Orthorhombic TlInH2O2 from first principles

This crystal was derived from NaLiH2O2 (Amm2; itself made from NaOH by substitution) by replacing Na by K, then replacing Li by In, then replacing K by Tl.

VASP relaxed the cell in rev-vdW-DF2, with PBE PAW potentials (H, O, In_d, Tl_d), a 520 eV cutoff, Gaussian smearing of 0.1 eV.

Computing times, on virtual CPUs of a shared server
Method | k-points | One run
rev-vdW-DF2 (VASP) | 9×10×10 | 2.9 min on 8 CPUs
One run is the wall time to compute the 6-atom cell from scratch, at fixed geometry with those k-points, plus any analysis of its bands, orbitals and charges, which differs between methods.

A machine-learned potential finds that this structure, once disturbed, distorts and gains at least 126 meV per atom.

The crystal is orthorhombic (Amm2). Its primitive cell in POSCAR format:
TlInH2O2
1.0
4.0249 0 0
0 1.942 5.9927
0 -1.942 5.9927
H In O Tl
2 1 2 1
Direct
0 0.9128 0.9128
0.5 0.0808 0.0808
0 0.641 0.641
0.5 0.1625 0.1625
0 0.8311 0.8311
0.5 0.3718 0.3718

Method | Formation energy (eV/atom) | Volume per atom (Å³)
rev-vdW-DF2 | −0.780 | 15.61